Relaxed structures: Si2C3

Hydrostatic pressure was applied to Si2C3. The atoms and the lattice relaxed at each pressure.

Si2C3 (Imm2), unstable to distortion according to a learned potential, relaxed in r2SCAN+rVV10 (VASP):
{"group": "Imm2", "cell": {"a": 2.739, "b": 2.741, "c": 27.639}, "sites": [["C", "2a", 0, 0, 0.2528], ["C", "2a", 0, 0, 0.3785], ["C", "2a", 0, 0, 0.8154], ["C", "2a", 0, 0, 0.9634], ["C", "2b", 0, 0.5, 0.2834], ["C", "2b", 0, 0.5, 0.8471], ["Si", "2a", 0, 0, 0.5778], ["Si", "2b", 0, 0.5, 0.0053], ["Si", "2b", 0, 0.5, 0.4214], ["Si", "2b", 0, 0.5, 0.7049]]}

Si2C3 (Imm2), unstable to distortion according to a learned potential, relaxed in rev-vdW-DF2 (VASP):
{"group": "Imm2", "cell": {"a": 2.745, "b": 2.75, "c": 27.539}, "sites": [["C", "2a", 0, 0, 0.252], ["C", "2a", 0, 0, 0.3781], ["C", "2a", 0, 0, 0.8148], ["C", "2a", 0, 0, 0.964], ["C", "2b", 0, 0.5, 0.2827], ["C", "2b", 0, 0.5, 0.8467], ["Si", "2a", 0, 0, 0.5803], ["Si", "2b", 0, 0.5, 0.0064], ["Si", "2b", 0, 0.5, 0.4215], ["Si", "2b", 0, 0.5, 0.7034]]}

Si2C3 (Imm2), at 1 GPa, relaxed in r2SCAN+rVV10 (VASP):
{"group": "Imm2", "cell": {"a": 2.733, "b": 2.736, "c": 27.403}, "sites": [["C", "2a", 0, 0, 0.2826], ["C", "2a", 0, 0, 0.8469], ["C", "2b", 0, 0.5, 0.2518], ["C", "2b", 0, 0.5, 0.3785], ["C", "2b", 0, 0.5, 0.8149], ["C", "2b", 0, 0.5, 0.9641], ["Si", "2a", 0, 0, 0.0064], ["Si", "2a", 0, 0, 0.4217], ["Si", "2a", 0, 0, 0.7035], ["Si", "2b", 0, 0.5, 0.5796]]}

Si2C3 (Imm2), at 1 GPa, relaxed in rev-vdW-DF2 (VASP):
{"group": "Imm2", "cell": {"a": 2.736, "b": 2.743, "c": 27.311}, "sites": [["C", "2a", 0, 0, 0.2819], ["C", "2a", 0, 0, 0.8464], ["C", "2b", 0, 0.5, 0.251], ["C", "2b", 0, 0.5, 0.378], ["C", "2b", 0, 0.5, 0.8143], ["C", "2b", 0, 0.5, 0.9647], ["Si", "2a", 0, 0, 0.0075], ["Si", "2a", 0, 0, 0.4219], ["Si", "2a", 0, 0, 0.702], ["Si", "2b", 0, 0.5, 0.5823]]}

Si2C3 (Imm2), at 2 GPa, relaxed in r2SCAN+rVV10 (VASP):
{"group": "Imm2", "cell": {"a": 2.726, "b": 2.731, "c": 27.211}, "sites": [["C", "2a", 0, 0, 0.282], ["C", "2a", 0, 0, 0.8467], ["C", "2b", 0, 0.5, 0.251], ["C", "2b", 0, 0.5, 0.3784], ["C", "2b", 0, 0.5, 0.8145], ["C", "2b", 0, 0.5, 0.9647], ["Si", "2a", 0, 0, 0.0072], ["Si", "2a", 0, 0, 0.422], ["Si", "2a", 0, 0, 0.7024], ["Si", "2b", 0, 0.5, 0.5811]]}

Si2C3 (Imm2), at 2 GPa, relaxed in rev-vdW-DF2 (VASP):
{"group": "Imm2", "cell": {"a": 2.723, "b": 2.732, "c": 27.087}, "sites": [["C", "2a", 0, 0, 0.2499], ["C", "2a", 0, 0, 0.3778], ["C", "2a", 0, 0, 0.8136], ["C", "2a", 0, 0, 0.9654], ["C", "2b", 0, 0.5, 0.2809], ["C", "2b", 0, 0.5, 0.846], ["Si", "2a", 0, 0, 0.5854], ["Si", "2b", 0, 0.5, 0.0088], ["Si", "2b", 0, 0.5, 0.4222], ["Si", "2b", 0, 0.5, 0.7001]]}

Si2C3 (Imm2), at 3 GPa, relaxed in r2SCAN+rVV10 (VASP):
{"group": "Imm2", "cell": {"a": 2.719, "b": 2.725, "c": 27.029}, "sites": [["C", "2a", 0, 0, 0.2502], ["C", "2a", 0, 0, 0.3784], ["C", "2a", 0, 0, 0.8141], ["C", "2a", 0, 0, 0.9652], ["C", "2b", 0, 0.5, 0.2814], ["C", "2b", 0, 0.5, 0.8464], ["Si", "2a", 0, 0, 0.5828], ["Si", "2b", 0, 0.5, 0.0081], ["Si", "2b", 0, 0.5, 0.4223], ["Si", "2b", 0, 0.5, 0.7012]]}

Si2C3 (Imm2), at 3 GPa, relaxed in rev-vdW-DF2 (VASP):
{"group": "Imm2", "cell": {"a": 2.71, "b": 2.723, "c": 26.878}, "sites": [["C", "2a", 0, 0, 0.2487], ["C", "2a", 0, 0, 0.3775], ["C", "2a", 0, 0, 0.8129], ["C", "2a", 0, 0, 0.966], ["C", "2b", 0, 0.5, 0.2799], ["C", "2b", 0, 0.5, 0.8456], ["Si", "2a", 0, 0, 0.5886], ["Si", "2b", 0, 0.5, 0.01], ["Si", "2b", 0, 0.5, 0.4225], ["Si", "2b", 0, 0.5, 0.6982]]}
